Relaxed structures: Sr2MnO3F

The amount of K in Sr2MnO3F was varied, by putting it in place of one Sr atom (next to 5 F and 4 O) in cells of 28 and 14 atoms. In each cell the atoms and the lattice relaxed.

Sr2MnO3F (P4/nmm), spin-polarized, not the ground state, relaxed in HSE12:
{"group": "P4/nmm", "origin": 2, "cell": {"a": 3.77, "c": 13.492}, "sites": [["F", "2c", 0.25, 0.25, 0.4364], ["Mn", "2c", 0.25, 0.25, 0.2331], ["O", "2c", 0.25, 0.25, 0.083], ["O", "4f", 0.25, 0.75, 0.2563], ["Sr", "2c", 0.25, 0.25, 0.622], ["Sr", "2c", 0.25, 0.25, 0.9013]]}

Sr2MnO3F (P4/nmm), spin-polarized, not the ground state, relaxed in HSE06:
{"group": "P4/nmm", "origin": 2, "cell": {"a": 3.777, "c": 13.526}, "sites": [["F", "2c", 0.25, 0.25, 0.4367], ["Mn", "2c", 0.25, 0.25, 0.2327], ["O", "2c", 0.25, 0.25, 0.0828], ["O", "4f", 0.25, 0.75, 0.2561], ["Sr", "2c", 0.25, 0.25, 0.6222], ["Sr", "2c", 0.25, 0.25, 0.9012]]}

K substituting for Sr (next to 5 F and 4 O) in Sr2MnO3F (P4/nmm), 12.5% K, spin-polarized, not the ground state, relaxed in r2SCAN:
28
Lattice="-3.8149 3.8149 0 -3.8149 -3.8149 0 3.8149 0 13.1514" pbc="T T T"
O -3.815 -1.907 1.193
O -3.815 1.907 1.193
Sr -5.722 0 1.434
Sr -1.907 0 1.377
Mn -3.815 -1.907 3.052
Mn -3.815 1.907 3.052
O -1.907 -1.878 3.234
O -3.786 0 3.234
O -0.029 0 3.234
O -1.907 1.878 3.234
Sr -1.907 0 4.947
K -5.722 0 5.107
F -3.815 -1.907 5.597
F -3.815 1.907 5.597
F -1.907 0 7.414
F 1.907 0 7.643
Sr 0 -1.907 8.143
Sr 0 1.907 8.143
O -1.907 -1.903 9.822
O -3.81 0 9.822
O -0.004 0 9.822
O -1.907 1.903 9.822
Mn -1.907 0 10.104
Mn 1.907 0 10.073
Sr 0 -1.907 11.814
Sr 0 1.907 11.814
O -1.907 0 12.124
O 1.907 0 12.075

K substituting for Sr (next to 5 F and 4 O) in Sr2MnO3F (P4/nmm), 12.5% K, spin-polarized, not the ground state, relaxed in PBEsol:
28
Lattice="-3.7887 3.7887 0 -3.7887 -3.7887 0 3.7887 0 13.1152" pbc="T T T"
O -3.789 -1.894 1.095
O -3.789 1.894 1.095
Sr -5.683 0 1.413
Sr -1.894 0 1.356
Mn -3.789 -1.894 2.991
Mn -3.789 1.894 2.991
O -1.894 -1.864 3.21
O -3.758 0 3.21
O -0.03 0 3.21
O -1.894 1.864 3.21
Sr -1.894 0 4.926
K -5.683 0 5.101
F -3.789 -1.894 5.702
F -3.789 1.894 5.702
F -1.894 0 7.432
F 1.894 0 7.714
Sr 0 -1.894 8.137
Sr 0 1.894 8.137
O -1.894 -1.892 9.821
O -3.786 0 9.821
O -0.003 0 9.821
O -1.894 1.892 9.821
Mn -1.894 0 10.101
Mn 1.894 0 10.062
Sr 0 -1.894 11.762
Sr 0 1.894 11.762
O -1.894 0 12.05
O 1.894 0 11.961

K substituting for Sr (next to 5 F and 4 O) in Sr2MnO3F (P4/nmm), 12.5% K, spin-polarized, not the ground state, relaxed in HSE12:
28
Lattice="-3.8184 3.8184 0 -3.8184 -3.8184 0 3.8184 0 13.0858" pbc="T T T"
O -3.818 -1.909 1.225
O -3.818 1.909 1.225
Sr -1.909 0 1.393
Sr -5.728 0 1.456
Mn -3.818 -1.909 3.038
Mn -3.818 1.909 3.038
O -1.909 -1.877 3.21
O -3.787 0 3.21
O -0.032 0 3.21
O -1.909 1.877 3.21
Sr -1.909 0 4.894
K -5.728 0 5.062
F -3.818 -1.909 5.533
F -3.818 1.909 5.533
F -1.909 0 7.372
F 1.909 0 7.59
Sr 0 -1.909 8.097
Sr 0 1.909 8.097
O -1.909 -1.902 9.762
O -3.812 0 9.762
O -0.007 0 9.762
O -1.909 1.902 9.762
Mn -1.909 0 10.044
Mn 1.909 0 10.013
Sr 0 -1.909 11.789
Sr 0 1.909 11.789
O 1.909 0 12.048
O -1.909 0 12.075

K substituting for Sr (next to 5 F and 4 O) in Sr2MnO3F (P4/nmm), 12.5% K, spin-polarized, not the ground state, relaxed in HSE06:
28
Lattice="-3.8214 3.8214 0 -3.8214 -3.8214 0 3.8214 0 13.1464" pbc="T T T"
O -3.821 -1.911 1.228
O -3.821 1.911 1.228
Sr -1.911 0 1.394
Sr -5.732 0 1.454
Mn -3.821 -1.911 3.046
Mn -3.821 1.911 3.046
O -1.911 -1.879 3.219
O -3.79 0 3.219
O -0.032 0 3.219
O -1.911 1.879 3.219
Sr -1.911 0 4.92
K -5.732 0 5.09
F -3.821 -1.911 5.568
F -3.821 1.911 5.568
F -1.911 0 7.398
F 1.911 0 7.622
Sr 0 -1.911 8.142
Sr 0 1.911 8.142
O -1.911 -1.904 9.812
O -3.815 0 9.812
O -0.007 0 9.812
O -1.911 1.904 9.812
Mn -1.911 0 10.097
Mn 1.911 0 10.065
Sr 0 -1.911 11.837
Sr 0 1.911 11.837
O -1.911 0 12.136
O 1.911 0 12.109

K substituting for Sr (next to 5 F and 4 O) in Sr2MnO3F (P4/nmm), 25% K, spin-polarized, not the ground state, relaxed in r2SCAN:
14
Lattice="3.8456 0 0 0 3.8456 0 0 0 12.8706" pbc="T T T"
O 0 1.923 1.1
Sr 1.923 0 1.398
Mn 0 1.923 2.948
O 0 0 3.075
O 1.923 1.923 3.075
K 1.923 0 4.993
F 0 1.923 5.546
F 1.923 0 7.653
Sr 0 1.923 7.944
O 0 0 9.653
O 1.923 1.923 9.653
Mn 1.923 0 9.835
Sr 0 1.923 11.515
O 1.923 0 11.705

K substituting for Sr (next to 5 F and 4 O) in Sr2MnO3F (P4/nmm), 25% K, spin-polarized, not the ground state, relaxed in PBEsol:
14
Lattice="3.8111 0 0 0 3.8111 0 0 0 12.9541" pbc="T T T"
O 0 1.906 1.058
Sr 1.906 0 1.376
Mn 0 1.906 2.896
O 0 0 3.055
O 1.906 1.906 3.055
K 1.906 0 5.022
F 0 1.906 5.679
F 1.906 0 7.741
Sr 0 1.906 8.03
O 0 0 9.74
O 1.906 1.906 9.74
Mn 1.906 0 9.927
Sr 0 1.906 11.578
O 1.906 0 11.781

K substituting for Sr (next to 5 F and 4 O) in Sr2MnO3F (P4/nmm), 25% K, spin-polarized, not the ground state, relaxed in HSE06:
14
Lattice="3.8764 0 0 0 3.8764 0 0 0 12.8923" pbc="T T T"
O 0 1.938 1.056
Sr 1.938 0 1.391
Mn 0 1.938 2.884
O 0 0 3.015
O 1.938 1.938 3.015
K 1.938 0 4.986
F 0 1.938 5.647
F 1.938 0 7.756
Sr 0 1.938 8.012
O 0 0 9.702
O 1.938 1.938 9.702
Mn 1.938 0 9.872
Sr 0 1.938 11.519
O 1.938 0 11.689
